Relaxed structures: HfZr2N3

One point defect at a time was put into HfZr2N3: N vacancy (next to 3 Hf and 3 Zr); Zr-on-Hf antisite; N interstitial. The perfect cell has 24 atoms. Its lattice was held, and the atoms relaxed.

A neutral N vacancy (next to 3 Hf and 3 Zr) in HfZr2N3 (P-3m1), 24-atom cell, relaxed in PBEsol (VASP):
{"group": "P3m1", "cell": {"a": 6.406, "c": 7.867}, "sites": [["Hf", "1c", "2/3", "1/3", 0.5027], ["Hf", "3d", 0.1694, 0.3389, 0.4972], ["N", "1b", "1/3", "2/3", 0.3422], ["N", "1c", "2/3", "1/3", 0.9987], ["N", "3d", 0.1668, 0.3336, 0.0004], ["N", "3d", 0.3345, 0.1673, 0.3393], ["N", "3d", 0.5001, 0.0002, 0.6598], ["Zr", "1a", 0, 0, 0.1664], ["Zr", "1b", "1/3", "2/3", 0.8308], ["Zr", "3d", 0.0003, 0.5001, 0.1667], ["Zr", "3d", 0.3391, 0.1695, 0.8363]]}

A neutral Zr-on-Hf antisite in HfZr2N3 (P-3m1), 24-atom cell, relaxed in PBEsol (VASP):
{"group": "P-3m1", "cell": {"a": 6.406, "c": 7.867}, "sites": [["Hf", "3f", 0, 0.5, 0.5], ["N", "1a", 0, 0, 0], ["N", "2d", "1/3", "2/3", 0.6601], ["N", "3e", 0, 0.5, 0], ["N", "6i", 0.1693, 0.3386, 0.3378], ["Zr", "1b", 0, 0, 0.5], ["Zr", "2d", "1/3", "2/3", 0.1655], ["Zr", "6i", 0.1662, 0.3323, 0.8332]]}

A neutral N interstitial in HfZr2N3 (P-3m1), 24-atom cell, relaxed in PBEsol (VASP):
{"group": "P3m1", "cell": {"a": 6.406, "c": 7.867}, "sites": [["Hf", "1c", "2/3", "1/3", 0.4997], ["Hf", "3d", 0.1674, 0.3349, 0.4974], ["N", "1a", 0, 0, 0.66], ["N", "1b", "1/3", "2/3", 0.3379], ["N", "1c", "2/3", "1/3", 0.0382], ["N", "1c", "2/3", "1/3", 0.7532], ["N", "3d", 0.0404, 0.5202, 0.6484], ["N", "3d", 0.1649, 0.3298, 0.9989], ["N", "3d", 0.3379, 0.169, 0.3393], ["Zr", "1a", 0, 0, 0.1701], ["Zr", "1b", "1/3", "2/3", 0.8327], ["Zr", "3d", 0.0035, 0.5018, 0.1669], ["Zr", "3d", 0.3294, 0.1647, 0.8349]]}
